Relaxed structures: Cd3S2Se

In Cd3S2Se, every Cd atom was replaced by Mg or Hg. Each began in the structure of Cd3S2Se, and the atoms and the lattice relaxed within its symmetry.

Hg3S2Se (I-4m2), held on the lattice of Cd3S2Se, relaxed in PBEsol (VASP):
{"group": "I-4m2", "cell": {"a": 4.188, "c": 17.727}, "sites": [["Hg", "2a", 0, 0, 0], ["Hg", "4e", 0, 0, 0.3391], ["S", "4f", 0, 0.5, 0.0805], ["Se", "2d", 0, 0.5, 0.75]]}
